Relaxed structures: Ta2Nb3CN4

In Ta2Nb3CN4, one Nb atom in 12 (site 2 of 2) was replaced by V, Zr or Mo. All runs used one cell of 40 atoms, in which the atoms and the lattice relaxed.

Ta2Nb3CN4 (P-6m2), relaxed in r2SCAN (our DFT code):
{"group": "P-6m2", "cell": {"a": 2.967, "c": 14.356}, "sites": [["C", "1a", 0, 0, 0], ["N", "2g", 0, 0, 0.2015], ["N", "2g", 0, 0, 0.4003], ["Nb", "1d", "1/3", "2/3", 0.5], ["Nb", "2h", "1/3", "2/3", 0.3001], ["Ta", "2h", "1/3", "2/3", 0.0989]]}

Ta2Nb3CN4 (P-6m2), relaxed in mBEEF (VASP):
{"group": "P-6m2", "cell": {"a": 2.951, "c": 14.266}, "sites": [["C", "1a", 0, 0, 0], ["N", "2g", 0, 0, 0.2016], ["N", "2g", 0, 0, 0.4003], ["Nb", "1f", "2/3", "1/3", 0.5], ["Nb", "2i", "2/3", "1/3", 0.3], ["Ta", "2i", "2/3", "1/3", 0.0987]]}

Ta2Nb3CN4 (P-6m2), relaxed in r2SCAN+rVV10 (our DFT code):
{"group": "P-6m2", "cell": {"a": 2.961, "c": 14.336}, "sites": [["C", "1a", 0, 0, 0], ["N", "2g", 0, 0, 0.2015], ["N", "2g", 0, 0, 0.4003], ["Nb", "1d", "1/3", "2/3", 0.5], ["Nb", "2h", "1/3", "2/3", 0.3001], ["Ta", "2h", "1/3", "2/3", 0.0989]]}

Ta2Nb3CN4 (P-6m2), relaxed in HSE06 (our DFT code):
{"group": "P-6m2", "cell": {"a": 2.953, "c": 14.286}, "sites": [["C", "1a", 0, 0, 0], ["N", "2g", 0, 0, 0.2019], ["N", "2g", 0, 0, 0.4004], ["Nb", "1f", "2/3", "1/3", 0.5], ["Nb", "2i", "2/3", "1/3", 0.3003], ["Ta", "2i", "2/3", "1/3", 0.0991]]}

V substituting for Nb (site 2 of 2) in Ta2Nb3CN4 (P-6m2), 1 in 12, relaxed in r2SCAN (our DFT code):
{"group": "P-6m2", "cell": {"a": 5.918, "c": 14.305}, "sites": [["C", "1c", "1/3", "2/3", 0], ["C", "3j", 0.3332, 0.1666, 0], ["N", "2h", "1/3", "2/3", 0.2021], ["N", "2h", "1/3", "2/3", 0.4011], ["N", "6n", 0.33, 0.165, 0.4026], ["N", "6n", 0.3325, 0.1663, 0.2025], ["Nb", "2g", 0, 0, 0.3029], ["Nb", "3k", 0.5007, 0.0013, 0.5], ["Nb", "6n", 0, 0.5, 0.3011], ["Ta", "2g", 0, 0, 0.0995], ["Ta", "6n", 0.5, 0, 0.0993], ["V", "1b", 0, 0, 0.5]]}

V substituting for Nb (site 2 of 2) in Ta2Nb3CN4 (P-6m2), 1 in 12, relaxed in PBEsol (our DFT code):
{"group": "P-6m2", "cell": {"a": 5.883, "c": 14.226}, "sites": [["C", "1c", "1/3", "2/3", 0], ["C", "3j", 0.3333, 0.1666, 0], ["N", "2h", "1/3", "2/3", 0.2026], ["N", "2h", "1/3", "2/3", 0.4012], ["N", "6n", 0.3291, 0.1645, 0.4028], ["N", "6n", 0.3325, 0.1663, 0.203], ["Nb", "2g", 0, 0, 0.3029], ["Nb", "3k", 0.5005, 0.001, 0.5], ["Nb", "6n", 0.0001, 0.5, 0.3014], ["Ta", "2g", 0, 0, 0.0999], ["Ta", "6n", 0.5, 0, 0.0997], ["V", "1b", 0, 0, 0.5]]}

V substituting for Nb (site 2 of 2) in Ta2Nb3CN4 (P-6m2), 1 in 12, relaxed in mBEEF (VASP):
{"group": "P-6m2", "cell": {"a": 5.884, "c": 14.218}, "sites": [["C", "1c", "1/3", "2/3", 0], ["C", "3j", 0.3332, 0.1666, 0], ["N", "2h", "1/3", "2/3", 0.2021], ["N", "2h", "1/3", "2/3", 0.401], ["N", "6n", 0.3306, 0.1653, 0.4024], ["N", "6n", 0.3325, 0.1663, 0.2026], ["Nb", "2g", 0, 0, 0.3027], ["Nb", "3k", 0.5007, 0.0013, 0.5], ["Nb", "6n", 0.5, 0, 0.3009], ["Ta", "2g", 0, 0, 0.0993], ["Ta", "6n", 0.5, 0, 0.0991], ["V", "1b", 0, 0, 0.5]]}

V substituting for Nb (site 2 of 2) in Ta2Nb3CN4 (P-6m2), 1 in 12, relaxed in r2SCAN+rVV10 (our DFT code):
{"group": "P-6m2", "cell": {"a": 5.905, "c": 14.283}, "sites": [["C", "1c", "1/3", "2/3", 0], ["C", "3j", 0.3333, 0.1666, 0], ["N", "2h", "1/3", "2/3", 0.2021], ["N", "2h", "1/3", "2/3", 0.401], ["N", "6n", 0.3298, 0.1649, 0.4026], ["N", "6n", 0.3325, 0.1663, 0.2025], ["Nb", "2g", 0, 0, 0.3028], ["Nb", "3k", 0.5006, 0.0012, 0.5], ["Nb", "6n", 0, 0.5, 0.3011], ["Ta", "2g", 0, 0, 0.0995], ["Ta", "6n", 0.5, 0, 0.0993], ["V", "1b", 0, 0, 0.5]]}

V substituting for Nb (site 2 of 2) in Ta2Nb3CN4 (P-6m2), 1 in 12, relaxed in HSE06 (our DFT code):
{"group": "P-6m2", "cell": {"a": 5.889, "c": 14.233}, "sites": [["C", "1c", "1/3", "2/3", 0], ["C", "3j", 0.3332, 0.1666, 0], ["N", "2h", "1/3", "2/3", 0.2024], ["N", "2h", "1/3", "2/3", 0.4011], ["N", "6n", 0.331, 0.1655, 0.4026], ["N", "6n", 0.3325, 0.1662, 0.2029], ["Nb", "2g", 0, 0, 0.3033], ["Nb", "3k", 0.5008, 0.0016, 0.5], ["Nb", "6n", 0.5, 0.0001, 0.3013], ["Ta", "2g", 0, 0, 0.0998], ["Ta", "6n", 0.5, 0, 0.0995], ["V", "1b", 0, 0, 0.5]]}

Zr substituting for Nb (site 2 of 2) in Ta2Nb3CN4 (P-6m2), 1 in 12, relaxed in r2SCAN (our DFT code):
{"group": "P-6m2", "cell": {"a": 5.951, "c": 14.367}, "sites": [["C", "1c", "1/3", "2/3", 0], ["C", "3j", 0.3331, 0.1666, 0], ["N", "2h", "1/3", "2/3", 0.2011], ["N", "2h", "1/3", "2/3", 0.4003], ["N", "6n", 0.334, 0.167, 0.201], ["N", "6n", 0.3368, 0.1684, 0.3976], ["Nb", "2g", 0, 0, 0.2992], ["Nb", "3k", 0.0006, 0.5003, 0.5], ["Nb", "6n", 0.5007, 0.0013, 0.2998], ["Ta", "2g", 0, 0, 0.0987], ["Ta", "6n", 0.0002, 0.5001, 0.0988], ["Zr", "1b", 0, 0, 0.5]]}

Zr substituting for Nb (site 2 of 2) in Ta2Nb3CN4 (P-6m2), 1 in 12, relaxed in PBEsol (our DFT code):
{"group": "P-6m2", "cell": {"a": 5.915, "c": 14.285}, "sites": [["C", "1c", "1/3", "2/3", 0], ["C", "3j", 0.3331, 0.1666, 0], ["N", "2h", "1/3", "2/3", 0.2015], ["N", "2h", "1/3", "2/3", 0.4004], ["N", "6n", 0.3339, 0.167, 0.2014], ["N", "6n", 0.3372, 0.1686, 0.3978], ["Nb", "2g", 0, 0, 0.2995], ["Nb", "3k", 0.0002, 0.5001, 0.5], ["Nb", "6n", 0.5006, 0.0012, 0.3], ["Ta", "2g", 0, 0, 0.0992], ["Ta", "6n", 0.0002, 0.5001, 0.0992], ["Zr", "1b", 0, 0, 0.5]]}

Zr substituting for Nb (site 2 of 2) in Ta2Nb3CN4 (P-6m2), 1 in 12, relaxed in mBEEF (VASP):
{"group": "P-6m2", "cell": {"a": 5.918, "c": 14.277}, "sites": [["C", "1c", "1/3", "2/3", 0], ["C", "3j", 0.3331, 0.1666, 0], ["N", "2h", "1/3", "2/3", 0.2011], ["N", "2h", "1/3", "2/3", 0.4004], ["N", "6n", 0.3341, 0.167, 0.201], ["N", "6n", 0.337, 0.1685, 0.3974], ["Nb", "2g", 0, 0, 0.2989], ["Nb", "3k", 0.0006, 0.5003, 0.5], ["Nb", "6n", 0.5007, 0.0014, 0.2997], ["Ta", "2g", 0, 0, 0.0985], ["Ta", "6n", 0.0002, 0.5001, 0.0986], ["Zr", "1b", 0, 0, 0.5]]}

Zr substituting for Nb (site 2 of 2) in Ta2Nb3CN4 (P-6m2), 1 in 12, relaxed in r2SCAN+rVV10 (our DFT code):
{"group": "P-6m2", "cell": {"a": 5.939, "c": 14.345}, "sites": [["C", "1c", "1/3", "2/3", 0], ["C", "3j", 0.3331, 0.1666, 0], ["N", "2h", "1/3", "2/3", 0.2011], ["N", "2h", "1/3", "2/3", 0.4003], ["N", "6n", 0.334, 0.167, 0.2009], ["N", "6n", 0.3368, 0.1684, 0.3976], ["Nb", "2g", 0, 0, 0.2992], ["Nb", "3k", 0.0006, 0.5003, 0.5], ["Nb", "6n", 0.5006, 0.0013, 0.2998], ["Ta", "2g", 0, 0, 0.0988], ["Ta", "6n", 0.0002, 0.5001, 0.0988], ["Zr", "1b", 0, 0, 0.5]]}

Zr substituting for Nb (site 2 of 2) in Ta2Nb3CN4 (P-6m2), 1 in 12, relaxed in HSE06 (our DFT code):
{"group": "P-6m2", "cell": {"a": 5.924, "c": 14.295}, "sites": [["C", "1c", "1/3", "2/3", 0], ["C", "3j", 0.333, 0.1665, 0], ["N", "2h", "1/3", "2/3", 0.2015], ["N", "2h", "1/3", "2/3", 0.4004], ["N", "6n", 0.3342, 0.1671, 0.2014], ["N", "6n", 0.3371, 0.1685, 0.3976], ["Nb", "2g", 0, 0, 0.2994], ["Nb", "3k", 0.0007, 0.5003, 0.5], ["Nb", "6n", 0.5007, 0.0013, 0.3], ["Ta", "2g", 0, 0, 0.099], ["Ta", "6n", 0.0002, 0.5001, 0.099], ["Zr", "1b", 0, 0, 0.5]]}

Mo substituting for Nb (site 2 of 2) in Ta2Nb3CN4 (P-6m2), 1 in 12, relaxed in r2SCAN (our DFT code):
{"group": "P-6m2", "cell": {"a": 5.924, "c": 14.355}, "sites": [["C", "1c", "1/3", "2/3", 0], ["C", "3j", 0.3333, 0.1667, 0], ["Mo", "1b", 0, 0, 0.5], ["N", "2h", "1/3", "2/3", 0.202], ["N", "2h", "1/3", "2/3", 0.4012], ["N", "6n", 0.3327, 0.1663, 0.4024], ["N", "6n", 0.3328, 0.1664, 0.2023], ["Nb", "2g", 0, 0, 0.3008], ["Nb", "3k", 0.5008, 0.0016, 0.5], ["Nb", "6n", 0.0008, 0.5004, 0.3002], ["Ta", "2g", 0, 0, 0.0989], ["Ta", "6n", 0.5, 0.0001, 0.0988]]}

Mo substituting for Nb (site 2 of 2) in Ta2Nb3CN4 (P-6m2), 1 in 12, relaxed in PBEsol (our DFT code):
{"group": "P-6m2", "cell": {"a": 5.889, "c": 14.272}, "sites": [["C", "1c", "1/3", "2/3", 0], ["C", "3j", 0.3334, 0.1667, 0], ["Mo", "1b", 0, 0, 0.5], ["N", "2h", "1/3", "2/3", 0.2022], ["N", "2h", "1/3", "2/3", 0.401], ["N", "6n", 0.3321, 0.166, 0.4022], ["N", "6n", 0.3327, 0.1664, 0.2025], ["Nb", "2g", 0, 0, 0.301], ["Nb", "3k", 0.5006, 0.0011, 0.5], ["Nb", "6n", 0.0008, 0.5004, 0.3005], ["Ta", "2g", 0, 0, 0.0994], ["Ta", "6n", 0.5, 0.0001, 0.0993]]}

Mo substituting for Nb (site 2 of 2) in Ta2Nb3CN4 (P-6m2), 1 in 12, relaxed in mBEEF (VASP):
{"group": "P-6m2", "cell": {"a": 5.89, "c": 14.264}, "sites": [["C", "1c", "1/3", "2/3", 0], ["C", "3j", 0.3334, 0.1667, 0], ["Mo", "1b", 0, 0, 0.5], ["N", "2h", "1/3", "2/3", 0.202], ["N", "2h", "1/3", "2/3", 0.4011], ["N", "6n", 0.3327, 0.1664, 0.2023], ["N", "6n", 0.3328, 0.1664, 0.4023], ["Nb", "2g", 0, 0, 0.3007], ["Nb", "3k", 0.5008, 0.0015, 0.5], ["Nb", "6n", 0.0008, 0.5004, 0.3001], ["Ta", "2g", 0, 0, 0.0987], ["Ta", "6n", 0.5, 0.0001, 0.0986]]}

Mo substituting for Nb (site 2 of 2) in Ta2Nb3CN4 (P-6m2), 1 in 12, relaxed in r2SCAN+rVV10 (our DFT code):
{"group": "P-6m2", "cell": {"a": 5.911, "c": 14.333}, "sites": [["C", "1c", "1/3", "2/3", 0], ["C", "3j", 0.3333, 0.1667, 0], ["Mo", "1b", 0, 0, 0.5], ["N", "2h", "1/3", "2/3", 0.2019], ["N", "2h", "1/3", "2/3", 0.4012], ["N", "6n", 0.3326, 0.1663, 0.4023], ["N", "6n", 0.3328, 0.1664, 0.2022], ["Nb", "2g", 0, 0, 0.3008], ["Nb", "3k", 0.5007, 0.0015, 0.5], ["Nb", "6n", 0.0008, 0.5004, 0.3002], ["Ta", "2g", 0, 0, 0.0989], ["Ta", "6n", 0.5, 0.0001, 0.0988]]}

Mo substituting for Nb (site 2 of 2) in Ta2Nb3CN4 (P-6m2), 1 in 12, relaxed in HSE06 (our DFT code):
{"group": "P-6m2", "cell": {"a": 5.895, "c": 14.282}, "sites": [["C", "1c", "1/3", "2/3", 0], ["C", "3j", 0.3333, 0.1667, 0], ["Mo", "1b", 0, 0, 0.5], ["N", "2h", "1/3", "2/3", 0.2027], ["N", "2h", "1/3", "2/3", 0.4015], ["N", "6n", 0.3327, 0.1664, 0.2031], ["N", "6n", 0.3329, 0.1665, 0.4028], ["Nb", "2g", 0, 0, 0.3011], ["Nb", "3k", 0.5009, 0.0018, 0.5], ["Nb", "6n", 0.0008, 0.5004, 0.3005], ["Ta", "2g", 0, 0, 0.0991], ["Ta", "6n", 0.5, 0.0001, 0.0989]]}
